Relaxed structures: C14H8N2

Hydrostatic pressure was applied to C14H8N2. The atoms and the lattice relaxed at each pressure.

C14H8N2 (P21), relaxed in rVV10 (doubtful: two programs disagree under rVV10):
{"group": "P2_1", "cell": {"a": 3.75, "b": 11.343, "c": 11.46, "beta": 93.32}, "sites": [["C", "2a", 0.1883, 0.9406, 0.8688], ["C", "2a", 0.1915, 0.6214, 0.3692], ["C", "2a", 0.2177, 0.8337, 0.4086], ["C", "2a", 0.2202, 0.7285, 0.909], ["C", "2a", 0.2791, 0.8241, 0.8342], ["C", "2a", 0.2806, 0.7379, 0.3344], ["C", "2a", 0.3035, 0.9472, 0.3748], ["C", "2a", 0.3076, 0.615, 0.8755], ["C", "2a", 0.423, 0.8035, 0.7252], ["C", "2a", 0.4267, 0.7584, 0.2256], ["C", "2a", 0.4523, 0.9701, 0.2669], ["C", "2a", 0.4536, 0.592, 0.7672], ["C", "2a", 0.4915, 0.3728, 0.8069], ["C", "2a", 0.4939, 0.1891, 0.3072], ["H", "2a", 0.0982, 0.82, 0.4918], ["H", "2a", 0.1027, 0.7423, 0.9927], ["H", "2a", 0.2494, 0.0179, 0.4351], ["H", "2a", 0.2573, 0.5445, 0.9365], ["H", "2a", 0.3776, 0.3857, 0.8912], ["H", "2a", 0.3829, 0.1761, 0.3919], ["H", "2a", 0.4701, 0.8773, 0.6673], ["H", "2a", 0.4769, 0.6845, 0.1682], ["N", "2a", 0.1117, 0.0351, 0.8987], ["N", "2a", 0.1163, 0.5268, 0.3993]]}

C14H8N2 (P21), relaxed in HSE06+D3(BJ) (doubtful: this method may have relaxed the cell to another structure than the given one):
{"group": "P2_1", "cell": {"a": 3.797, "b": 11.287, "c": 11.593, "beta": 92.49}, "sites": [["C", "2a", 0.1874, 0.9384, 0.8691], ["C", "2a", 0.1904, 0.6236, 0.3694], ["C", "2a", 0.2172, 0.8355, 0.4067], ["C", "2a", 0.2198, 0.7267, 0.9072], ["C", "2a", 0.2783, 0.822, 0.8342], ["C", "2a", 0.2797, 0.7399, 0.3343], ["C", "2a", 0.3032, 0.9484, 0.373], ["C", "2a", 0.3074, 0.6138, 0.8738], ["C", "2a", 0.4221, 0.8025, 0.7272], ["C", "2a", 0.4261, 0.7594, 0.2277], ["C", "2a", 0.4524, 0.9703, 0.2671], ["C", "2a", 0.4534, 0.5918, 0.7673], ["C", "2a", 0.4911, 0.3731, 0.8048], ["C", "2a", 0.494, 0.1888, 0.3051], ["H", "2a", 0.0984, 0.8224, 0.4888], ["H", "2a", 0.1033, 0.7399, 0.9897], ["H", "2a", 0.2494, 0.0193, 0.432], ["H", "2a", 0.2575, 0.5431, 0.9333], ["H", "2a", 0.3763, 0.3854, 0.8876], ["H", "2a", 0.3823, 0.1764, 0.3884], ["H", "2a", 0.469, 0.8764, 0.6706], ["H", "2a", 0.4762, 0.6853, 0.1716], ["N", "2a", 0.1125, 0.032, 0.899], ["N", "2a", 0.1168, 0.5299, 0.3996]]}

C14H8N2 (P21), at 1.5 GPa, relaxed in r2SCAN+D3(BJ) (doubtful: two programs disagree under rVV10):
{"group": "P2_1", "cell": {"a": 3.579, "b": 11.26, "c": 11.048, "beta": 94.25}, "sites": [["C", "2a", 0.1917, 0.4418, 0.8678], ["C", "2a", 0.1937, 0.1202, 0.3683], ["C", "2a", 0.214, 0.3318, 0.4104], ["C", "2a", 0.2155, 0.2302, 0.9107], ["C", "2a", 0.2823, 0.3248, 0.8335], ["C", "2a", 0.2834, 0.2371, 0.3335], ["C", "2a", 0.2993, 0.4458, 0.3767], ["C", "2a", 0.3023, 0.1163, 0.8771], ["C", "2a", 0.4294, 0.3033, 0.7218], ["C", "2a", 0.4316, 0.2588, 0.2219], ["C", "2a", 0.4518, 0.4699, 0.2664], ["C", "2a", 0.4531, 0.0923, 0.7665], ["C", "2a", 0.4892, 0.8738, 0.8108], ["C", "2a", 0.4903, 0.6883, 0.3109], ["H", "2a", 0.0886, 0.3169, 0.4951], ["H", "2a", 0.0912, 0.2451, 0.9956], ["H", "2a", 0.2409, 0.516, 0.4387], ["H", "2a", 0.2462, 0.0463, 0.9395], ["H", "2a", 0.3735, 0.8879, 0.8973], ["H", "2a", 0.3762, 0.6741, 0.3976], ["H", "2a", 0.4815, 0.3767, 0.6624], ["H", "2a", 0.4855, 0.1852, 0.163], ["N", "2a", 0.1135, 0.5365, 0.8978], ["N", "2a", 0.1166, 0.0255, 0.3984]]}

C14H8N2 (P21), at 1.5 GPa, relaxed in rVV10 (doubtful: two programs disagree under rVV10):
{"group": "P2_1", "cell": {"a": 3.589, "b": 11.305, "c": 11.083, "beta": 94.09}, "sites": [["C", "2a", 0.1918, 0.4429, 0.8682], ["C", "2a", 0.1948, 0.119, 0.3685], ["C", "2a", 0.2151, 0.3311, 0.411], ["C", "2a", 0.2168, 0.2311, 0.9115], ["C", "2a", 0.2826, 0.3259, 0.8337], ["C", "2a", 0.2839, 0.2362, 0.3338], ["C", "2a", 0.2999, 0.4454, 0.3773], ["C", "2a", 0.3036, 0.1169, 0.8778], ["C", "2a", 0.4294, 0.3038, 0.7215], ["C", "2a", 0.4321, 0.258, 0.2217], ["C", "2a", 0.4521, 0.4696, 0.2664], ["C", "2a", 0.4538, 0.0923, 0.7666], ["C", "2a", 0.4889, 0.8734, 0.8111], ["C", "2a", 0.4901, 0.6885, 0.3112], ["H", "2a", 0.0901, 0.3163, 0.4963], ["H", "2a", 0.0933, 0.246, 0.997], ["H", "2a", 0.2417, 0.5157, 0.4397], ["H", "2a", 0.2483, 0.0467, 0.9406], ["H", "2a", 0.3733, 0.8876, 0.8981], ["H", "2a", 0.3766, 0.6742, 0.3985], ["H", "2a", 0.4808, 0.3773, 0.6617], ["H", "2a", 0.4861, 0.1844, 0.1623], ["N", "2a", 0.1137, 0.5382, 0.8979], ["N", "2a", 0.1181, 0.0237, 0.3984]]}

C14H8N2 (P21), at 3 GPa, relaxed in r2SCAN+D3(BJ) (doubtful: two programs disagree under rVV10):
{"group": "P2_1", "cell": {"a": 3.473, "b": 11.256, "c": 10.777, "beta": 94.3}, "sites": [["C", "2a", 0.1967, 0.443, 0.8668], ["C", "2a", 0.1988, 0.1189, 0.367], ["C", "2a", 0.2095, 0.33, 0.4117], ["C", "2a", 0.2108, 0.2321, 0.912], ["C", "2a", 0.2856, 0.3257, 0.8324], ["C", "2a", 0.2863, 0.2363, 0.3324], ["C", "2a", 0.2946, 0.4443, 0.3783], ["C", "2a", 0.297, 0.1178, 0.8787], ["C", "2a", 0.4366, 0.3027, 0.7182], ["C", "2a", 0.4381, 0.2593, 0.2184], ["C", "2a", 0.4519, 0.4696, 0.2657], ["C", "2a", 0.4532, 0.0924, 0.766], ["C", "2a", 0.485, 0.8748, 0.8144], ["C", "2a", 0.4856, 0.6872, 0.3144], ["H", "2a", 0.0782, 0.3139, 0.4978], ["H", "2a", 0.0803, 0.2482, 0.9982], ["H", "2a", 0.2311, 0.5138, 0.4419], ["H", "2a", 0.2356, 0.0483, 0.9427], ["H", "2a", 0.367, 0.8902, 0.9029], ["H", "2a", 0.3688, 0.6717, 0.4031], ["H", "2a", 0.494, 0.3756, 0.6573], ["H", "2a", 0.4972, 0.1863, 0.1578], ["N", "2a", 0.1188, 0.5381, 0.8967], ["N", "2a", 0.1219, 0.0238, 0.3971]]}

C14H8N2 (P21), at 3 GPa, relaxed in rVV10 (doubtful: two programs disagree under rVV10):
{"group": "P2_1", "cell": {"a": 3.486, "b": 11.348, "c": 10.778, "beta": 93.84}, "sites": [["C", "2a", 0.2018, 0.4434, 0.8661], ["C", "2a", 0.2029, 0.1186, 0.3663], ["C", "2a", 0.2093, 0.3291, 0.412], ["C", "2a", 0.21, 0.233, 0.9121], ["C", "2a", 0.288, 0.326, 0.8317], ["C", "2a", 0.2884, 0.236, 0.3318], ["C", "2a", 0.2937, 0.4435, 0.3789], ["C", "2a", 0.2951, 0.1186, 0.8791], ["C", "2a", 0.4414, 0.3022, 0.717], ["C", "2a", 0.4422, 0.2598, 0.2171], ["C", "2a", 0.4529, 0.4696, 0.2657], ["C", "2a", 0.4537, 0.0924, 0.7658], ["C", "2a", 0.4817, 0.8753, 0.8154], ["C", "2a", 0.4818, 0.6867, 0.3154], ["H", "2a", 0.077, 0.3125, 0.4988], ["H", "2a", 0.0781, 0.2495, 0.999], ["H", "2a", 0.2286, 0.5125, 0.4435], ["H", "2a", 0.231, 0.0496, 0.9439], ["H", "2a", 0.3623, 0.8914, 0.9046], ["H", "2a", 0.363, 0.6706, 0.4046], ["H", "2a", 0.4963, 0.6873, 0.8443], ["H", "2a", 0.4979, 0.8746, 0.3446], ["N", "2a", 0.1256, 0.5387, 0.8963], ["N", "2a", 0.1274, 0.0232, 0.3965]]}
